Relaxed structures: YCuSe2

In YCuSe2, one Y atom in 8 was replaced by Sr, La or Hf. All runs used one cell of 32 atoms, in which the atoms and the lattice relaxed.

Sr substituting for Y in YCuSe2 (P21/c), 1 in 8, relaxed in r2SCAN:
32
Lattice="-5.8686 0.0147 -7.0888 6.6457 7.3008 0.0023 6.6729 -7.3251 0.0103" pbc="T T T"
Se 0.322 -1.714 -7.079
Se 1.236 1.58 -7.047
Se 0.174 5.724 -7.001
Cu -2.038 -1.134 -6.768
Cu 4.523 -1.11 -6.674
Y -0.643 -3.989 -5.655
Y -0.676 3.334 -5.653
Se 3.345 4.516 -5.474
Se 3.319 -2.829 -5.45
Se -2.159 0.854 -5.157
Se 4.477 0.865 -5.107
Y 1.81 -0.334 -4.974
Y 8.498 -0.345 -5.003
Cu 3.25 -4.832 -3.862
Cu 3.216 2.53 -3.874
Se -0.154 -1.92 -3.589
Se 7.533 1.92 -3.625
Se 0.869 1.997 -3.567
Se 6.611 -2.02 -3.513
Cu 4.269 -2.57 -3.17
Cu 4.167 4.807 -3.187
Y -1.04 0.316 -2.088
Y 5.675 0.309 -2.107
Se 3.055 -0.781 -2.006
Se 9.586 -0.852 -1.926
Se 4.2 -4.567 -1.597
Se 4.149 2.834 -1.581
Y 8.129 -3.355 -1.435
Sr 8.06 4.014 -1.402
Cu 2.881 1.133 -0.374
Cu 9.489 1.143 -0.329
Se 7.199 -5.661 -0.033

Sr substituting for Y in YCuSe2 (P21/c), 1 in 8, relaxed in PBEsol:
32
Lattice="-5.746 0.0162 -7.0039 6.4961 7.2302 0.0097 6.5251 -7.2565 0.019" pbc="T T T"
Se 1.222 1.555 -6.947
Se 0.148 5.687 -6.922
Cu -2.046 -1.154 -6.694
Cu 4.36 -1.144 -6.601
Y -0.641 -3.944 -5.599
Y -0.674 3.31 -5.595
Se 3.168 -2.844 -5.391
Se 3.204 4.433 -5.41
Se -2.049 0.807 -5.076
Se 4.438 0.813 -5.014
Y 1.774 -0.325 -4.885
Y 8.315 -0.341 -4.915
Cu 3.228 -4.824 -3.793
Cu 3.188 2.464 -3.799
Se -0.176 -1.927 -3.553
Se 7.379 1.922 -3.565
Se 6.453 -2.022 -3.47
Se 0.854 1.997 -3.513
Cu 4.127 -2.496 -3.153
Cu 4.011 4.799 -3.151
Y -1.032 0.309 -2.081
Y 5.544 0.297 -2.087
Se 2.918 -0.744 -1.986
Se 9.3 -0.802 -1.902
Se 4.164 -4.477 -1.556
Se 4.119 2.84 -1.543
Y 7.951 -3.333 -1.388
Sr 7.868 3.963 -1.377
Cu 2.862 1.165 -0.346
Cu 9.335 1.17 -0.288
Se 7.047 -5.633 -0.015
Se 6.041 -1.682 0.011

La substituting for Y in YCuSe2 (P21/c), 1 in 8, relaxed in r2SCAN:
32
Lattice="-5.8528 0.019 -7.0383 6.6338 7.3136 -0.0072 6.6635 -7.3403 0.0076" pbc="T T T"
Se 0.325 -1.673 -7.026
Se 1.256 1.603 -7.02
Se 0.216 5.731 -6.973
Cu -2.043 -1.128 -6.722
Cu 4.537 -1.113 -6.665
Y -0.653 -3.988 -5.648
Y -0.7 3.345 -5.612
Se 3.306 -2.83 -5.469
Se 3.323 4.512 -5.488
Se -2.131 0.849 -5.069
Se 4.508 0.855 -5.054
Y 1.85 -0.323 -4.928
Y 8.516 -0.341 -4.943
Cu 3.257 -4.814 -3.851
Cu 3.228 2.518 -3.837
Se -0.136 -1.951 -3.553
Se 7.525 1.966 -3.595
Se 6.592 -2.033 -3.491
Se 0.874 2.012 -3.546
Cu 4.241 -2.556 -3.172
Cu 4.161 4.785 -3.174
Y -1.06 0.324 -2.104
Y 5.634 0.303 -2.115
Se 9.566 -0.854 -1.97
Se 2.998 -0.791 -2.015
Se 4.178 -4.548 -1.548
Se 4.162 2.83 -1.542
Y 8.132 -3.366 -1.407
La 8.063 4.006 -1.402
Cu 2.874 1.142 -0.34
Cu 9.484 1.12 -0.333
Se 7.173 -5.694 -0.032

La substituting for Y in YCuSe2 (P21/c), 1 in 8, relaxed in PBEsol:
32
Lattice="-5.7424 0.0204 -6.9878 6.4772 7.2445 0.0175 6.5087 -7.2732 0.0334" pbc="T T T"
Se 0.286 -1.635 -6.957
Se 1.21 1.576 -6.932
Se 0.171 5.695 -6.906
Cu -2.066 -1.154 -6.678
Cu 4.349 -1.148 -6.6
Y -0.657 -3.94 -5.596
Y -0.708 3.326 -5.56
Se 3.141 -2.844 -5.397
Se 3.165 4.429 -5.423
Se -2.036 0.802 -5.027
Se 4.443 0.807 -4.981
Y 1.788 -0.311 -4.859
Y 8.303 -0.333 -4.862
Cu 3.219 -4.815 -3.776
Cu 3.188 2.455 -3.765
Se -0.162 -1.954 -3.526
Se 0.846 2.013 -3.5
Se 7.346 1.962 -3.529
Se 6.423 -2.035 -3.438
Cu 4.085 -2.486 -3.147
Cu 3.991 4.788 -3.147
Y -1.048 0.309 -2.091
Y 5.501 0.288 -2.074
Se 2.862 -0.751 -1.979
Se 9.267 -0.806 -1.91
Se 4.132 -4.466 -1.517
Se 4.127 2.841 -1.515
Y 7.94 -3.348 -1.355
La 7.857 3.955 -1.36
Cu 2.859 1.178 -0.309
Cu 9.313 1.153 -0.267
Se 7.014 -5.664 0.001

La substituting for Y in YCuSe2 (P21/c), 1 in 8, relaxed in HISS:
32
Lattice="-5.8485 0.0157 -6.9574 6.6897 7.3129 -0.0543 6.7153 -7.3357 -0.0431" pbc="T T T"
Se 0.409 -1.68 -6.992
Se 1.288 1.605 -6.993
Se 0.307 5.719 -6.939
Cu -1.954 -1.134 -6.636
Cu 4.685 -1.116 -6.629
Y -0.623 -3.997 -5.639
Y -0.665 3.334 -5.601
Se 3.394 -2.828 -5.477
Se 3.413 4.514 -5.483
Se 4.564 0.859 -5.052
Y 8.627 -0.35 -4.95
Se -2.129 0.849 -5.012
Y 1.909 -0.33 -4.897
Cu 3.251 -4.818 -3.888
Cu 3.23 2.513 -3.873
Se 7.58 1.961 -3.63
Se 6.694 -2.026 -3.522
Se -0.08 -1.943 -3.538
Se 0.879 2.006 -3.533
Cu 4.28 4.79 -3.15
Cu 4.345 -2.55 -3.147
Y 5.68 0.313 -2.17
Y -1.056 0.332 -2.109
Se 9.677 -0.853 -2.04
Se 3.05 -0.791 -2.034
Se 4.208 -4.549 -1.562
Se 4.183 2.828 -1.55
Y 8.21 -3.353 -1.438
La 8.154 4.01 -1.444
Cu 2.843 1.149 -0.384
Cu 9.508 1.122 -0.439
Se 7.198 -5.685 -0.083

Hf substituting for Y in YCuSe2 (P21/c), 1 in 8, relaxed in r2SCAN:
32
Lattice="-5.8157 -0.0122 -7.0813 6.5586 7.2592 0.0527 6.5356 -7.2386 0.0461" pbc="T T T"
Se 0.247 -1.593 -6.991
Cu 4.554 -1.156 -6.768
Cu -2.09 -1.11 -6.67
Y -0.72 -3.934 -5.603
Se 3.239 -2.779 -5.557
Y -0.652 3.313 -5.636
Se 3.202 4.446 -5.459
Se 4.474 0.804 -5.009
Se -2.121 0.851 -5.019
Y 1.83 -0.321 -4.931
Y 8.323 -0.309 -4.866
Cu 3.136 -4.698 -3.804
Cu 3.212 2.493 -3.815
Se -0.049 -2.04 -3.455
Se 6.374 -1.977 -3.453
Se 0.857 1.979 -3.542
Se 7.372 2.053 -3.428
Cu 3.993 -2.464 -3.194
Cu 4.14 4.734 -3.153
Y -1.069 0.327 -2.113
Y 5.439 0.322 -2.024
Se 2.749 -0.896 -1.88
Se 9.387 -0.816 -1.947
Se 3.991 -4.39 -1.459
Se 4.032 2.778 -1.481
Hf 8.038 3.913 -1.478
Y 7.939 -3.289 -1.373
Cu 2.776 1.107 -0.27
Cu 9.405 1.102 -0.241
Se 7.086 1.741 -0.051
Se 6.97 -5.596 0.044
Se 6.209 5.549 -0.013

Hf substituting for Y in YCuSe2 (P21/c), 1 in 8, relaxed in PBEsol:
32
Lattice="-5.702 -0.0166 -7.0107 6.4123 7.1975 0.0715 6.3882 -7.1756 0.0572" pbc="T T T"
Se 0.218 -1.569 -6.912
Cu 4.377 -1.182 -6.685
Cu -2.113 -1.162 -6.636
Y -0.651 3.291 -5.575
Y -0.71 -3.888 -5.542
Se 3.092 -2.801 -5.47
Se 3.041 4.359 -5.418
Se -2.018 0.789 -4.976
Y 1.776 -0.303 -4.86
Se 4.426 0.764 -4.945
Y 8.119 -0.292 -4.775
Cu 3.127 -4.723 -3.733
Cu 3.181 2.434 -3.747
Se 0.839 1.986 -3.489
Se -0.061 -2.04 -3.407
Se 6.217 -1.98 -3.398
Se 7.214 2.063 -3.353
Cu 3.857 -2.413 -3.161
Cu 3.994 4.731 -3.13
Y -1.049 0.317 -2.1
Y 5.307 0.309 -2.003
Se 2.622 -0.842 -1.87
Se 9.115 -0.774 -1.906
Se 3.998 2.795 -1.451
Se 3.96 -4.31 -1.442
Hf 7.852 3.879 -1.38
Y 7.76 -3.271 -1.333
Cu 2.762 1.137 -0.243
Cu 9.233 1.14 -0.208
Se 6.924 1.687 -0.024
Se 6.053 5.534 0.008
Se 6.82 -5.565 0.063
